Relaxed structures: RuCoSi2Sb2

Biaxial strain was applied to RuCoSi2Sb2 in the (0001) plane. Positive strain is tensile. Indices refer to the conventional cell of the ordered crystal (R3m). On the cubic axes of the simpler crystal in which Co and Ru aren't told apart, (0001) is of the type {111}. The atoms and the rest of the lattice relaxed, so that the only stress is the imposed one.

RuCoSi2Sb2 (R3m), -1% biaxial strain in the (0001) plane, relaxed in PBEsol (VASP):
{"group": "R3m", "cell": {"a": 4.118, "c": 20.961}, "sites": [["Co", "3a", 0, 0, 0.0011], ["Ru", "3a", 0, 0, 0.5023], ["Sb", "3a", 0, 0, 0.1197], ["Sb", "3a", 0, 0, 0.6267], ["Si", "3a", 0, 0, 0.3735], ["Si", "3a", 0, 0, 0.8767]]}

RuCoSi2Sb2 (R3m), -0.5% biaxial strain in the (0001) plane, relaxed in PBEsol (VASP):
{"group": "R3m", "cell": {"a": 4.139, "c": 20.744}, "sites": [["Co", "3a", 0, 0, 0.9997], ["Ru", "3a", 0, 0, 0.4985], ["Sb", "3a", 0, 0, 0.3727], ["Sb", "3a", 0, 0, 0.8797], ["Si", "3a", 0, 0, 0.1231], ["Si", "3a", 0, 0, 0.6263]]}

RuCoSi2Sb2 (R3m), +0.5% biaxial strain in the (0001) plane, relaxed in PBEsol (VASP):
{"group": "R3m", "cell": {"a": 4.18, "c": 20.415}, "sites": [["Co", "3a", 0, 0, 0.0007], ["Ru", "3a", 0, 0, 0.4995], ["Sb", "3a", 0, 0, 0.3717], ["Sb", "3a", 0, 0, 0.8787], ["Si", "3a", 0, 0, 0.1231], ["Si", "3a", 0, 0, 0.6263]]}

RuCoSi2Sb2 (R3m), +1% biaxial strain in the (0001) plane, relaxed in PBEsol (VASP):
{"group": "R3m", "cell": {"a": 4.201, "c": 20.27}, "sites": [["Co", "3a", 0, 0, 0.9989], ["Ru", "3a", 0, 0, 0.5001], ["Sb", "3a", 0, 0, 0.1219], ["Sb", "3a", 0, 0, 0.6288], ["Si", "3a", 0, 0, 0.3736], ["Si", "3a", 0, 0, 0.8767]]}

RuCoSi2Sb2 (R3m), +1% biaxial strain in the (0001) plane, other dimensions held, relaxed in PBEsol (VASP):
{"group": "R3m", "cell": {"a": 4.201, "c": 20.574}, "sites": [["Co", "3a", 0, 0, 0.9995], ["Ru", "3a", 0, 0, 0.5005], ["Sb", "3a", 0, 0, 0.1213], ["Sb", "3a", 0, 0, 0.6281], ["Si", "3a", 0, 0, 0.3739], ["Si", "3a", 0, 0, 0.8767]]}
